Crystal record: Al3SiCP2N (P1)

This crystal was modelled from Ga3SiCN3 (Pm) by replacing 66.7% of the N by P in an ordered pattern, then replacing Ga by Al, then rearranging the N and P atoms into a pattern of space group P1.

Method
Structure relaxed by HSE06 in the program VASP. Relaxed separately: r2SCAN (VASP).

Computing times, on virtual CPUs of a shared Intel Xeon server
Method | k-points | One run
HSE06 (VASP) | 3×3×3 | 12 min on 16 CPUs
r2SCAN (VASP) | 6×6×6 | 4.7 min on 12 CPUs
r2SCAN+D3(BJ) (VASP) | 6×6×6 | 6.5 min on 6 CPUs
TASK (VASP) | 6×6×6 | 4.5 min on 6 CPUs
revM06 (VASP) | 3×3×3 | 4.5 min on 16 CPUs
One run is the wall time to compute the 16-atom cell from scratch, at fixed geometry with those k-points, plus any analysis of its bands, orbitals and charges, which differs between methods. Semilocal runs correct the energies, forces and stresses of HSE06 (VASP) for a coarse k-mesh, and a single run's time leaves them out.

The formation energy's elemental references include diamond-cubic C and orthorhombic P. The HSE06 k-mesh is coarse, which can put its gap about 0.05 eV off.

Structure
The crystal is triclinic (P1). Its primitive cell in extended XYZ format, in Å:
16
Lattice="-5.7216 3.385 0.0124 5.756 3.443 0.0109 0.0186 -3.4347 -6.021" pbc="T T T"
C 0.632 3.372 -3.974
C 0.828 0.024 -3.995
N 3.589 0.026 -5.999
N 0.754 5.098 -1.09
P -2.091 -0.073 -5.991
P -2.073 1.658 -3.024
P 3.801 1.725 -2.991
P 0.724 1.679 -1.08
Si -5.459 1.69 -3.009
Si 0.185 1.665 -3.218
Al -0.118 3.281 -5.915
Al 0.187 0.151 -5.948
Al -3.146 -0.06 -4.027
Al 2.829 0.029 -4.22
Al -3.016 1.519 -0.936
Al 3 1.921 -0.885

Stability
At 0 K, the machine-learned potential MACE-MPA-0 finds no imaginary vibration at the zone centre. In HSE06 another ordering, of space group Pm, lies 126 meV/atom lower.

Properties
Band gap (eV): HSE06 gives 0.57, r2SCAN gives 0.17
Formation energy (eV/atom): HSE06 gives −0.457, r2SCAN gives −0.516
Volume per atom (Å³): HSE06 gives 14.72, r2SCAN gives 14.78

In HSE06 the valence edge is mainly P p. revM06 typically makes a semiconductor's gap 1.3 eV too wide. The hybrid revM06 in the program VASP disagrees on the band gap, giving 2.03 eV.